Relaxed structures: InTaCl8

Biaxial strain was applied to InTaCl8 in the (010) plane. Positive strain is tensile. Indices refer to the conventional cell of the ordered crystal (P2). The atoms and the rest of the lattice relaxed, so that the only stress is the imposed one.

InTaCl8 (P2), relaxed in PBE+D3(BJ) (VASP):
{"group": "P2", "cell": {"a": 5.906, "b": 7.831, "c": 6.089, "beta": 98.73}, "sites": [["Cl", "2e", 0.2277, 0.4213, 0.71], ["Cl", "2e", 0.2291, 0.8571, 0.7086], ["Cl", "2e", 0.2366, 0.6224, 0.2353], ["Cl", "2e", 0.265, 0.1315, 0.2093], ["In", "1d", 0.5, 0.2675, 0.5], ["Ta", "1b", 0, 0.6679, 0.5]]}

InTaCl8 (P2), -0.75% biaxial strain in the (010) plane, relaxed in PBE+D3(BJ) (VASP):
{"group": "P2", "cell": {"a": 5.862, "b": 7.894, "c": 6.045, "beta": 98.78}, "sites": [["Cl", "2e", 0.2286, 0.4225, 0.7113], ["Cl", "2e", 0.2316, 0.8557, 0.7093], ["Cl", "2e", 0.2375, 0.6226, 0.2332], ["Cl", "2e", 0.2625, 0.1315, 0.2085], ["In", "1d", 0.5, 0.2674, 0.5], ["Ta", "1b", 0, 0.668, 0.5]]}

InTaCl8 (P2), +0.75% biaxial strain in the (010) plane, relaxed in PBE+D3(BJ) (VASP):
{"group": "P2", "cell": {"a": 5.951, "b": 7.777, "c": 6.136, "beta": 98.78}, "sites": [["Cl", "2e", 0.2273, 0.8584, 0.7075], ["Cl", "2e", 0.2273, 0.4203, 0.7085], ["Cl", "2e", 0.2349, 0.6221, 0.2372], ["Cl", "2e", 0.2675, 0.1314, 0.2101], ["In", "1d", 0.5, 0.2676, 0.5], ["Ta", "1b", 0, 0.6678, 0.5]]}

InTaCl8 (P2), +1.5% biaxial strain in the (010) plane, relaxed in PBE+D3(BJ) (VASP):
{"group": "P2", "cell": {"a": 5.995, "b": 7.72, "c": 6.182, "beta": 98.78}, "sites": [["Cl", "2e", 0.2253, 0.8599, 0.7064], ["Cl", "2e", 0.2268, 0.4192, 0.7069], ["Cl", "2e", 0.2334, 0.622, 0.2389], ["Cl", "2e", 0.2701, 0.1312, 0.2108], ["In", "1d", 0.5, 0.2677, 0.5], ["Ta", "1b", 0, 0.6678, 0.5]]}

InTaCl8 (P2), +1.5% biaxial strain in the (010) plane, other dimensions held, relaxed in PBE+D3(BJ) (VASP):
{"group": "P2", "cell": {"a": 5.995, "b": 7.831, "c": 6.182, "beta": 98.78}, "sites": [["Cl", "2e", 0.2268, 0.8565, 0.7044], ["Cl", "2e", 0.2286, 0.4214, 0.7058], ["Cl", "2e", 0.2308, 0.6213, 0.237], ["Cl", "2e", 0.2698, 0.1329, 0.2123], ["In", "1d", 0.5, 0.269, 0.5], ["Ta", "1b", 0, 0.667, 0.5]]}
